Magnetic moments of Ca3MnNiO6 (R-3c)

The starting structure is Materials Project mp-22533.

Method
VASP relaxed the atoms and the lattice in PBE+U, with PBE PAW potentials (O, Ca_pv, Mn_pv, Ni_pv), a 520 eV cutoff, Gaussian smearing of 0.05 eV, U = 3.9 eV on Mn d, U = 6.2 eV on Ni d and 4×4×4 k-points along the computed cell's own vectors. r2SCAN was run once at that geometry, with no U, from the same starting spins. The spins are collinear and spin–orbit coupling is left out, so no moment has an orbital part. An atom's moment is the part within a sphere round it, so the atoms' moments needn't add up to the cell's. In a test, such moments on V to Ni lay typically 0.2 to 0.4 μB from measured ordered moments. In a test, a search of spin orders like the one below ended with antiparallel spins for three in four known antiferromagnets, and with parallel ones for seven in eight ferromagnets.

Computing times, on virtual CPUs of a shared Intel Xeon server
Method | k-points | Work | Runs | Total CPU time
PBE+U (VASP) | 4×4×4 | 1 cell of 22 atoms, relaxed | 12 | 3.3 h
r2SCAN (VASP) | 4×4×4 | 1 cell of 22 atoms, fixed geometry | 1 | 36 min
A total includes any relaxation, mostly from another method's geometry, and further runs for band edges, spin states, other properties or references, whose cells and meshes can differ.

The PBE+U formation energy is against the pure elements, each relaxed by the same method but with no U on Mn or Ni. It includes the fitted corrections of Wang et al. (2021) that the Materials Project uses: −0.687 eV for each O, −1.668 eV for each Mn and −2.541 eV for each Ni. In a test on known compounds, such values lay typically 0.05 eV per atom from measured enthalpies, and over 0.18 in one case of ten. It doesn't show whether the crystal is stable against other compounds.

Results
Net spin moment of the 22-atom cell: PBE+U gives 2.00 μB, r2SCAN gives 2.00 μB
Formation energy: PBE+U gives −2.597 eV/atom
Volume: PBE+U gives 11.82 Å³ per atom

In PBE+U the state given has antiparallel spins that don't cancel, and a gap at the computed k-points. Its spins started with sizes of 5 μB on Mn and 3 μB on Ni. The crystal was first relaxed from a start with parallel spins, and two other patterns of signs were then tried at that geometry. The lower lay 16 meV per atom of Mn or Ni below the first state, so it was relaxed in its turn and is the one given. The first had parallel spins, with a net moment of 10.00 μB for this cell. An order that wasn't tried may lie lower. The relaxation kept the symmetry of the atoms and their starting spins. Any distortions of under 0.02 Å were then averaged out.

Structure
The crystal is trigonal, R-3c (No. 167, hexagonal axes), with a = 9.197 Å, c = 10.646 Å. These and the sites are of the conventional cell, and the computed one has 22 atoms.

Element | Site | Position | Spin moment in PBE+U (μB) | Spin moment in r2SCAN (μB)
O | 36f | 0.1807, 0.0305, 0.1087 | −0.05 | −0.05
Ca | 18e | 0, 0.3607, 1/4 | −0.01 | −0.01
Mn | 6b | 0, 0, 0 | 3.03 | 2.82
Ni | 6a | 0, 0, 1/4 | −1.75 | −1.60

Experiment
The measured ordered moment of Mn is 2.2 μB (Kawasaki et al., 1999; it includes the orbital moment). The measured ordered moment of Ni is 1.4 μB (Kawasaki et al., 1999; it includes the orbital moment).